Relaxed structures: Zr6InAl

In Zr6InAl, one Zr atom in 24 was replaced by V, Mo or Hf. All runs used one cell of 32 atoms, in which the atoms and the lattice relaxed.

Zr6InAl (Pm-3), relaxed in PBEsol:
{"group": "Pm-3", "cell": {"a": 5.527}, "sites": [["Al", "1b", 0.5, 0.5, 0.5], ["In", "1a", 0, 0, 0], ["Zr", "6g", 0, 0.2525, 0.5]]}

V substituting for Zr in Zr6InAl (Pm-3), 1 in 24, spin-polarized, relaxed in PBEsol:
{"group": "Imm2", "cell": {"a": 11.017, "b": 11.035, "c": 10.959}, "sites": [["Al", "4d", 0, 0.2483, 0.0021], ["Al", "4d", 0, 0.2494, 0.4988], ["In", "4c", 0.2485, 0, 0.248], ["In", "4c", 0.2491, 0, 0.7509], ["V", "2a", 0, 0, 0.1254], ["Zr", "2a", 0, 0, 0.3637], ["Zr", "2a", 0, 0, 0.6229], ["Zr", "2a", 0, 0, 0.891], ["Zr", "2b", 0, 0.5, 0.1231], ["Zr", "2b", 0, 0.5, 0.3763], ["Zr", "2b", 0, 0.5, 0.6236], ["Zr", "2b", 0, 0.5, 0.8754], ["Zr", "8e", 0.1236, 0.2493, 0.7502], ["Zr", "8e", 0.1238, 0.2484, 0.2486], ["Zr", "8e", 0.2473, 0.1262, 0.0014], ["Zr", "8e", 0.2497, 0.1263, 0.4997]]}

V substituting for Zr in Zr6InAl (Pm-3), 1 in 24, spin-polarized, relaxed in r2SCAN (doubtful):
{"group": "Imm2", "cell": {"a": 11.139, "b": 11.158, "c": 11.146}, "sites": [["Al", "4d", 0, 0.249, 0.0001], ["Al", "4d", 0, 0.2496, 0.4992], ["In", "4c", 0.2487, 0, 0.2491], ["In", "4c", 0.2493, 0, 0.7504], ["V", "2a", 0, 0, 0.1257], ["Zr", "2a", 0, 0, 0.3684], ["Zr", "2a", 0, 0, 0.6227], ["Zr", "2a", 0, 0, 0.8862], ["Zr", "2b", 0, 0.5, 0.1238], ["Zr", "2b", 0, 0.5, 0.3766], ["Zr", "2b", 0, 0.5, 0.623], ["Zr", "2b", 0, 0.5, 0.8753], ["Zr", "8e", 0.1234, 0.2485, 0.2493], ["Zr", "8e", 0.1239, 0.2492, 0.7502], ["Zr", "8e", 0.2476, 0.1259, 0.0008], ["Zr", "8e", 0.2499, 0.1266, 0.4997]]}

Mo substituting for Zr in Zr6InAl (Pm-3), 1 in 24, relaxed in PBEsol:
{"group": "Imm2", "cell": {"a": 11.025, "b": 11.038, "c": 10.956}, "sites": [["Al", "4d", 0, 0.248, 0.0028], ["Al", "4d", 0, 0.2496, 0.4984], ["In", "4c", 0.2493, 0, 0.7512], ["In", "4c", 0.2495, 0, 0.2482], ["Mo", "2a", 0, 0, 0.1249], ["Zr", "2a", 0, 0, 0.3623], ["Zr", "2a", 0, 0, 0.6222], ["Zr", "2a", 0, 0, 0.8908], ["Zr", "2b", 0, 0.5, 0.1232], ["Zr", "2b", 0, 0.5, 0.3766], ["Zr", "2b", 0, 0.5, 0.6238], ["Zr", "2b", 0, 0.5, 0.8756], ["Zr", "8e", 0.1235, 0.2487, 0.7501], ["Zr", "8e", 0.1241, 0.2478, 0.2477], ["Zr", "8e", 0.2462, 0.1265, 0.0025], ["Zr", "8e", 0.2494, 0.1262, 0.4996]]}

Mo substituting for Zr in Zr6InAl (Pm-3), 1 in 24, relaxed in r2SCAN:
{"group": "Imm2", "cell": {"a": 11.155, "b": 11.173, "c": 11.082}, "sites": [["Al", "4d", 0, 0.2485, 0.0026], ["Al", "4d", 0, 0.2493, 0.4984], ["In", "4c", 0.249, 0, 0.7512], ["In", "4c", 0.2499, 0, 0.2483], ["Mo", "2a", 0, 0, 0.1251], ["Zr", "2a", 0, 0, 0.3611], ["Zr", "2a", 0, 0, 0.6219], ["Zr", "2a", 0, 0, 0.8922], ["Zr", "2b", 0, 0.5, 0.1233], ["Zr", "2b", 0, 0.5, 0.3767], ["Zr", "2b", 0, 0.5, 0.6235], ["Zr", "2b", 0, 0.5, 0.8754], ["Zr", "8e", 0.1233, 0.2485, 0.7501], ["Zr", "8e", 0.1241, 0.2476, 0.2476], ["Zr", "8e", 0.2459, 0.1265, 0.0026], ["Zr", "8e", 0.2492, 0.1262, 0.4998]]}

Hf substituting for Zr in Zr6InAl (Pm-3), 1 in 24, relaxed in PBEsol:
{"group": "Imm2", "cell": {"a": 11.043, "b": 11.045, "c": 11.06}, "sites": [["Al", "4c", 0.2491, 0.5, 0.7501], ["Al", "4c", 0.2498, 0, 0.7501], ["Hf", "2b", 0, 0.5, 0.8741], ["In", "4d", 0, 0.2498, 0.4998], ["In", "4d", 0, 0.2504, 0], ["Zr", "2a", 0, 0, 0.1262], ["Zr", "2a", 0, 0, 0.3739], ["Zr", "2a", 0, 0, 0.6263], ["Zr", "2a", 0, 0, 0.8736], ["Zr", "2b", 0, 0.5, 0.1272], ["Zr", "2b", 0, 0.5, 0.3737], ["Zr", "2b", 0, 0.5, 0.6251], ["Zr", "8e", 0.1259, 0.2508, 0.7501], ["Zr", "8e", 0.1264, 0.2497, 0.2501], ["Zr", "8e", 0.2494, 0.3765, 0.9999], ["Zr", "8e", 0.2498, 0.1238, 0]]}

Hf substituting for Zr in Zr6InAl (Pm-3), 1 in 24, relaxed in r2SCAN:
{"group": "Imm2", "cell": {"a": 11.174, "b": 11.176, "c": 11.195}, "sites": [["Al", "4c", 0.2489, 0.5, 0.7501], ["Al", "4c", 0.2497, 0, 0.7501], ["Hf", "2b", 0, 0.5, 0.8741], ["In", "4d", 0, 0.2497, 0.4998], ["In", "4d", 0, 0.2505, 0], ["Zr", "2a", 0, 0, 0.1261], ["Zr", "2a", 0, 0, 0.3739], ["Zr", "2a", 0, 0, 0.6263], ["Zr", "2a", 0, 0, 0.8734], ["Zr", "2b", 0, 0.5, 0.1275], ["Zr", "2b", 0, 0.5, 0.3735], ["Zr", "2b", 0, 0.5, 0.625], ["Zr", "8e", 0.1259, 0.251, 0.7501], ["Zr", "8e", 0.1264, 0.2495, 0.2501], ["Zr", "8e", 0.2492, 0.3766, 0.9998], ["Zr", "8e", 0.2497, 0.1238, 0]]}
